Bi5SbS6 (P3m1)

Bi5SbS6 was derived from Bi5SbTe6 (P3m1; itself made from BiTe by substitution) by replacing Te by S.

How was it computed?
We optimised the atoms and lattice with plane-wave PBE+D3(BJ) in VASP, keeping the symmetry.

Computing times, on virtual CPUs of a shared server
Method | k-points | One run
PBE+D3(BJ) (VASP) | 9×9×2 | 4.9 min on 2 CPUs
r2SCAN+rVV10 (VASP) | 9×9×2 | 24 min on 2 CPUs
One run is the wall time to compute the 12-atom cell from scratch, at fixed geometry with those k-points, plus any analysis of its bands, orbitals and charges, which differs between methods.

The density of states is a broadened average over interpolated bands, and can be 20% or more from the value at the Fermi level itself. The formation energy's elemental references include the S8 molecule.

Where are the atoms?
data_Bi5SbS6
_symmetry_space_group_name_H-M 'P3m1'
_symmetry_Int_Tables_number 156
_cell_length_a 4.068
_cell_length_b 4.068
_cell_length_c 22.051
_cell_angle_alpha 90
_cell_angle_beta 90
_cell_angle_gamma 120
loop_
_atom_site_label
_atom_site_fract_x
_atom_site_fract_y
_atom_site_fract_z
Sb1 0 0 0.12
S1 0.3333 0.6667 0.0607
S2 0.6667 0.3333 0.9465
S3 0 0 0.6532
S4 0 0 0.3446
S5 0.6667 0.3333 0.1986
S6 0.3333 0.6667 0.7994
Bi1 0.3333 0.6667 0.2776
Bi2 0.6667 0.3333 0.7196
Bi3 0 0 0.8831
Bi4 0.6667 0.3333 0.4552
Bi5 0.3333 0.6667 0.5415

What does the calculation predict?
Formation energy (eV/atom): PBE+D3(BJ) gives −0.351
Volume per atom (Å³): PBE+D3(BJ) gives 26.33
Density of states within 0.4 eV of E_F (states/eV per atom): PBE+D3(BJ) gives 0.15

It has no band gap in PBE+D3(BJ).